Relaxed structures: La2AgGa2

One point defect at a time was put into La2AgGa2: Ga-on-Ag antisite; B interstitial. The perfect cell has 30 atoms. Its lattice was held, and the atoms relaxed.

La2AgGa2 (C2/m), relaxed in PBEsol:
{"group": "C2/m", "cell": {"a": 10.77, "b": 4.65, "c": 10.977, "beta": 118.31}, "sites": [["Ag", "4i", 0.1255, 0.5, 0.8534], ["Ga", "4i", 0.0778, 0, 0.9419], ["Ga", "4i", 0.1278, 0.5, 0.6075], ["La", "4i", 0.0771, 0, 0.3902], ["La", "4i", 0.1876, 0.5, 0.1748]]}

A neutral Ga-on-Ag antisite in La2AgGa2 (C2/m), 30-atom cell, relaxed in PBEsol:
30
Lattice="5.385 -6.9743 0.0437 -5.385 -6.9743 -0.0437 5.2845 0 -9.621" pbc="T T T"
Ga 4.109 -9.283 -9.056
Ga 4.109 -4.666 -9.056
Ga 9.512 -6.974 -9.009
Ag 3.123 -11.608 -8.229
Ga 3.12 -6.974 -8.216
Ag 3.123 -2.34 -8.229
La 0.947 -9.271 -7.971
La 0.947 -4.677 -7.971
La 6.355 -6.974 -7.936
Ga 1.839 -11.625 -5.868
La -1.356 -6.974 -5.867
Ga 1.857 -6.974 -5.906
Ga 1.839 -2.324 -5.868
La 4.067 -9.308 -5.832
La 4.067 -4.641 -5.832
Ga 3.471 -11.615 -3.75
La 1.27 -9.285 -3.8
Ga 3.478 -6.974 -3.761
La 1.27 -4.664 -3.8
Ga 3.471 -2.334 -3.75
La 6.651 -6.974 -3.718
La -1.085 -6.974 -1.695
La 4.306 -9.298 -1.644
La 4.306 -4.651 -1.644
Ag 2.127 -11.607 -1.407
Ag 2.143 -6.974 -1.404
Ag 2.127 -2.341 -1.407
Ga 1.124 -9.297 -0.563
Ga -4.176 -6.974 -0.562
Ga 1.124 -4.651 -0.563

A neutral Ga-on-Ag antisite in La2AgGa2 (C2/m), 30-atom cell, relaxed in r2SCAN:
30
Lattice="5.4924 -7.0131 0.0057 -5.4924 -7.0131 -0.0057 5.4606 0 -9.9479" pbc="T T T"
Ga 4.324 -9.321 -9.314
Ga 9.825 -7.013 -9.345
Ga 4.324 -4.705 -9.314
Ag 3.386 -11.671 -8.39
Ga 3.331 -7.013 -8.431
Ag 3.386 -2.355 -8.39
La 1.166 -9.355 -8.297
La 6.698 -7.013 -8.316
La 1.166 -4.671 -8.297
La -1.297 -7.013 -6.064
Ga 1.974 -7.013 -6.113
Ga 1.945 -11.697 -6.031
La 4.249 -9.355 -6.028
La 4.249 -4.671 -6.028
Ga 1.945 -2.329 -6.031
Ga 3.542 -11.687 -3.903
La 1.27 -9.339 -3.922
Ga 3.548 -7.013 -3.917
La 1.27 -4.687 -3.922
Ga 3.542 -2.339 -3.903
La 6.749 -7.013 -3.842
La -1.226 -7.013 -1.67
Ag 2.049 -11.677 -1.554
La 4.25 -9.36 -1.633
Ag 2.079 -7.013 -1.566
La 4.25 -4.666 -1.633
Ag 2.049 -2.349 -1.554
Ga 1.082 -9.342 -0.629
Ga 1.082 -4.685 -0.629
Ga -4.301 -7.013 -0.548

A neutral B interstitial in La2AgGa2 (C2/m), 30-atom cell, relaxed in PBEsol:
31
Lattice="5.385 -6.9743 0.0437 -5.385 -6.9743 -0.0437 5.2845 0 -9.621" pbc="T T T"
Ga 9.543 -6.974 -9.187
Ga 4.177 -9.305 -8.988
Ga 4.177 -4.643 -8.988
Ag 3.154 -11.626 -8.278
Ag 3.154 -2.322 -8.278
Ag 3.126 -6.974 -8.114
La 1.028 -9.336 -7.962
La 1.028 -4.613 -7.962
La 6.37 -6.974 -7.921
La -1.453 -6.974 -6.211
Ga 1.843 -11.652 -5.827
La 4.034 -9.3 -5.819
La 4.034 -4.648 -5.819
Ga 1.843 -2.297 -5.827
Ga 1.664 -6.974 -5.729
B -0.165 -6.974 -4.017
Ga 3.597 -11.822 -3.81
Ga 3.452 -6.974 -3.754
Ga 3.597 -2.127 -3.81
La 1.264 -9.281 -3.722
La 6.558 -6.974 -3.662
La 1.264 -4.667 -3.722
La 4.318 -9.38 -1.663
La 4.318 -4.569 -1.663
La -1.09 -6.974 -1.567
Ag 2.151 -11.638 -1.435
Ag 2.171 -6.974 -1.395
Ag 2.151 -2.311 -1.435
Ga 1.176 -9.299 -0.55
Ga 1.176 -4.65 -0.55
Ga -4.174 -6.974 -0.543
